Trigonal Cd4SnSSe4 from first principles

Cd4SnSSe4 was built from Pb4SnSSe4 (R3m; itself made from Pb4SnSe5 by substitution) by replacing Pb by Cd.

We optimised the atoms and lattice with plane-wave PBEsol, keeping the symmetry. For comparison we relaxed it with the machine-learned potential PET-MAD-S 1.6, r2SCAN and the hybrid HSE06.

Computing times, on virtual CPUs of a shared AMD EPYC server
Method | k-points | One run
PBEsol | 8×8×8 | 2.3 min on 1 CPU
r2SCAN | 8×8×8 | 2.1 min on 1 CPU
HSE06 | 8×8×8 | 1.7 min on 16 CPUs
PET-MAD-S 1.6 | n/a | under 1 s on 1 CPU
One run is the wall time to compute the 10-atom cell from scratch, at fixed geometry with those k-points, plus any analysis of its bands, orbitals and charges, which differs between methods.

The formation energy's elemental references include the S8 molecule. HSE06 tends to make a metal's bands too wide and its moments too large, so a GGA is often nearer to measurement. The density of states is a broadened average over interpolated bands, and can be 20% or more from the value at the Fermi level itself.

Property | Method and value
Formation energy (eV/atom) | PBEsol gives −0.490, PET-MAD-S 1.6 gives −0.617, r2SCAN gives −0.621, HSE06 gives −0.571
Volume per atom (Å³) | PBEsol gives 22.48, PET-MAD-S 1.6 gives 23.18, r2SCAN gives 23.23, HSE06 gives 23.26
Bulk modulus (GPa) | PET-MAD-S 1.6 gives 63
Density of states at E_F (states/eV per atom) | PBEsol gives 0.12, r2SCAN gives 0.09
Highest phonon at Γ (cm⁻¹) | PBEsol gives 215, PET-MAD-S 1.6 gives 219, r2SCAN gives 221

It has no band gap in PBEsol.

At 0 K, PBEsol finds no imaginary vibration at the zone centre.

The crystal is trigonal (R3m). Its primitive cell in POSCAR format:
Cd4SnSSe4
1.0
-3.9981 0 0
1.9991 -3.4625 0
1.9991 1.1542 16.242
S Se Sn Cd
1 4 1 4
Direct
0.5942 0.2971 0.8913
0.0009 0.5004 0.5013
0.8011 0.9006 0.7017
0.4023 0.7011 0.1034
0.2005 0.1003 0.3008
0.9957 0.9979 0.9936
0.8034 0.4017 0.2051
0.6022 0.8011 0.4032
0.4006 0.2003 0.6009
0.1991 0.5996 0.7987